Relaxed structures: CoNiSi4

Films of CoNiSi4 with (100) faces were cut to different thicknesses. Each has the bulk's composition, and bare surfaces. Indices refer to the conventional cell of the ordered crystal (P4/nmm). On the cubic axes of the simpler crystal in which Co and Ni aren't told apart, (100) is of the type {110}. The in-plane lattice was held at the bulk's, and all atoms relaxed.

CoNiSi4 (P4/nmm), relaxed in PBE (VASP):
{"group": "P4/nmm", "origin": 2, "cell": {"a": 3.798, "c": 10.829}, "sites": [["Co", "2c", 0.25, 0.25, 0.8733], ["Ni", "2c", 0.25, 0.25, 0.3761], ["Si", "2a", 0.25, 0.75, 0], ["Si", "2b", 0.25, 0.75, 0.5], ["Si", "4f", 0.25, 0.75, 0.2458]]}

The (100) surface of CoNiSi4 (P4/nmm), 3.8 Å film, relaxed in PBE (VASP):
12
Lattice="3.7975 0 0 0 10.8293 0 0 0 14.8989" pbc="T T F"
Ni 1.899 6.517 6.17
Si 0 7.861 6.264
Si 0 5.206 6.567
Si 0 0.325 6.729
Si 0 2.817 6.876
Co 1.899 1.551 6.955
Co 0 9.279 7.944
Si 1.899 8.012 8.022
Si 1.899 10.504 8.17
Si 1.899 5.623 8.331
Si 1.899 2.968 8.635
Ni 0 4.312 8.729

The (100) surface of CoNiSi4 (P4/nmm), 5.7 Å film, relaxed in PBE (VASP):
18
Lattice="3.7975 0 0 0 10.8293 0 0 0 16.7979" pbc="T T F"
Co 1.899 1.365 6.527
Si 0 2.717 6.51
Si 0 5.388 6.451
Ni 1.899 6.756 6.517
Si 0 8.132 6.51
Si 0 0.007 6.558
Si 1.899 0.009 8.399
Si 1.899 2.665 8.399
Ni 0 4.084 8.399
Si 1.899 5.431 8.399
Si 1.899 8.141 8.399
Co 0 9.459 8.399
Si 0 0.007 10.24
Co 1.899 1.365 10.271
Si 0 2.717 10.288
Si 0 5.388 10.347
Ni 1.899 6.756 10.281
Si 0 8.132 10.288

The (100) surface of CoNiSi4 (P4/nmm), 7.6 Å film, relaxed in PBE (VASP):
24
Lattice="3.7975 0 0 0 10.8293 0 0 0 18.6968" pbc="T T F"
Ni 1.899 6.766 6.41
Co 1.899 1.354 6.471
Si 0 2.765 6.503
Si 0 5.3 6.452
Si 0 8.232 6.464
Si 0 10.768 6.529
Si 1.899 2.648 8.335
Si 1.899 5.44 8.29
Si 1.899 8.135 8.321
Si 1.899 0.014 8.368
Ni 0 4.081 8.494
Co 0 9.447 8.459
Co 1.899 1.382 10.238
Ni 1.899 6.748 10.203
Si 0 10.816 10.328
Si 0 2.694 10.376
Si 0 5.389 10.407
Si 0 8.181 10.362
Si 1.899 0.061 12.168
Si 1.899 2.598 12.233
Si 1.899 5.529 12.245
Si 1.899 8.064 12.193
Co 0 9.476 12.226
Ni 0 4.063 12.287
